Relaxed structures: Ti6WO12

In Ti6WO12, every Ti atom was replaced by Al or Sc. Each began in the structure of Ti6WO12, and the atoms and the lattice relaxed within its symmetry.

Ti6WO12 (R-3), spin-polarized, relaxed in MS1 (VASP):
{"group": "R-3", "cell": {"a": 9.134, "c": 8.335}, "sites": [["O", "18f", 0.0115, 0.8172, 0.8765], ["O", "18f", 0.0212, 0.8148, 0.3885], ["Ti", "18f", 0.0279, 0.7796, 0.6411], ["W", "3a", 0, 0, 0]]}

Ti6WO12 (R-3), spin-polarized, relaxed in r2SCAN+D3(BJ) (our DFT code):
{"group": "R-3", "cell": {"a": 9.043, "c": 8.214}, "sites": [["O", "18f", 0.0163, 0.8149, 0.8785], ["O", "18f", 0.0246, 0.8193, 0.3866], ["Ti", "18f", 0.0323, 0.7823, 0.6425], ["W", "3a", 0, 0, 0]]}

Ti6WO12 (R-3), spin-polarized, relaxed in HISS (our DFT code):
{"group": "R-3", "cell": {"a": 9.095, "c": 8.378}, "sites": [["O", "18f", 0.0211, 0.8365, 0.8763], ["O", "18f", 0.0237, 0.8062, 0.3912], ["Ti", "18f", 0.0323, 0.7851, 0.6377], ["W", "3a", 0, 0, 0]]}

Al6WO12 (R-3), relaxed in MS1 (VASP):
{"group": "R-3", "cell": {"a": 8.631, "c": 8.071}, "sites": [["Al", "18f", 0.017, 0.7792, 0.6348], ["O", "18f", 0.0001, 0.1856, 0.1297], ["O", "18f", 0.0101, 0.8035, 0.3862], ["W", "3a", 0, 0, 0]]}

Al6WO12 (R-3), relaxed in r2SCAN+D3(BJ) (our DFT code):
{"group": "R-3", "cell": {"a": 8.582, "c": 8.023}, "sites": [["Al", "18f", 0.0171, 0.779, 0.6348], ["O", "18f", 0.0007, 0.815, 0.8703], ["O", "18f", 0.0101, 0.8036, 0.386], ["W", "3a", 0, 0, 0]]}

Al6WO12 (R-3), relaxed in HISS (our DFT code):
{"group": "R-3", "cell": {"a": 8.558, "c": 7.997}, "sites": [["Al", "18f", 0.0171, 0.7792, 0.6349], ["O", "18f", 0, 0.8158, 0.8709], ["O", "18f", 0.0101, 0.8032, 0.3864], ["W", "3a", 0, 0, 0]]}

Sc6WO12 (R-3), relaxed in r2SCAN (our DFT code):
{"group": "R-3", "cell": {"a": 9.241, "c": 8.728}, "sites": [["O", "18f", 0.0242, 0.8073, 0.3945], ["O", "18f", 0.0243, 0.8396, 0.8796], ["Sc", "18f", 0.033, 0.7833, 0.639], ["W", "3a", 0, 0, 0]]}

Sc6WO12 (R-3), relaxed in PBEsol (our DFT code):
{"group": "R-3", "cell": {"a": 9.199, "c": 8.693}, "sites": [["O", "18f", 0.0245, 0.8078, 0.3945], ["O", "18f", 0.0247, 0.8391, 0.879], ["Sc", "18f", 0.0331, 0.7827, 0.6382], ["W", "3a", 0, 0, 0]]}

Sc6WO12 (R-3), relaxed in MS1 (VASP):
{"group": "R-3", "cell": {"a": 9.32, "c": 8.789}, "sites": [["O", "18f", 0.0244, 0.8068, 0.3949], ["O", "18f", 0.0244, 0.84, 0.8799], ["Sc", "18f", 0.0334, 0.7836, 0.6397], ["W", "3a", 0, 0, 0]]}

Sc6WO12 (R-3), relaxed in r2SCAN+D3(BJ) (our DFT code):
{"group": "R-3", "cell": {"a": 9.212, "c": 8.704}, "sites": [["O", "18f", 0.0245, 0.8076, 0.3945], ["O", "18f", 0.0255, 0.8399, 0.8796], ["Sc", "18f", 0.0335, 0.7832, 0.639], ["W", "3a", 0, 0, 0]]}

Sc6WO12 (R-3), relaxed in HISS (our DFT code):
{"group": "R-3", "cell": {"a": 9.216, "c": 8.69}, "sites": [["O", "18f", 0.0235, 0.8401, 0.8804], ["O", "18f", 0.0238, 0.8063, 0.3949], ["Sc", "18f", 0.0327, 0.7837, 0.6397], ["W", "3a", 0, 0, 0]]}

Sc6WO12 (R-3), held on the lattice of Ti6WO12, relaxed in r2SCAN (our DFT code):
{"group": "R-3", "cell": {"a": 9.071, "c": 8.243}, "sites": [["O", "18f", 0.0263, 0.8106, 0.3903], ["O", "18f", 0.0333, 0.8422, 0.8792], ["Sc", "18f", 0.0368, 0.7826, 0.6381], ["W", "3a", 0, 0, 0]]}

Sc6WO12 (R-3), held on the lattice of Ti6WO12, relaxed in PBEsol (our DFT code):
{"group": "R-3", "cell": {"a": 9.023, "c": 8.216}, "sites": [["O", "18f", 0.0268, 0.8113, 0.3902], ["O", "18f", 0.0342, 0.842, 0.8786], ["Sc", "18f", 0.037, 0.782, 0.6374], ["W", "3a", 0, 0, 0]]}

Sc6WO12 (R-3), held on the lattice of Ti6WO12, relaxed in MS1 (VASP):
{"group": "R-3", "cell": {"a": 9.132, "c": 8.342}, "sites": [["O", "18f", 0.0265, 0.8103, 0.3912], ["O", "18f", 0.0339, 0.8428, 0.8798], ["Sc", "18f", 0.0367, 0.7826, 0.6393], ["W", "3a", 0, 0, 0]]}

Sc6WO12 (R-3), held on the lattice of Ti6WO12, relaxed in r2SCAN+D3(BJ) (our DFT code):
{"group": "R-3", "cell": {"a": 9.044, "c": 8.214}, "sites": [["O", "18f", 0.0266, 0.811, 0.3901], ["O", "18f", 0.0342, 0.8425, 0.8793], ["Sc", "18f", 0.0372, 0.7825, 0.638], ["W", "3a", 0, 0, 0]]}

Sc6WO12 (R-3), held on the lattice of Ti6WO12, relaxed in HISS (our DFT code):
{"group": "R-3", "cell": {"a": 9.095, "c": 8.377}, "sites": [["O", "18f", 0.0252, 0.8083, 0.3927], ["O", "18f", 0.0297, 0.8419, 0.8799], ["Sc", "18f", 0.0351, 0.7834, 0.6394], ["W", "3a", 0, 0, 0]]}
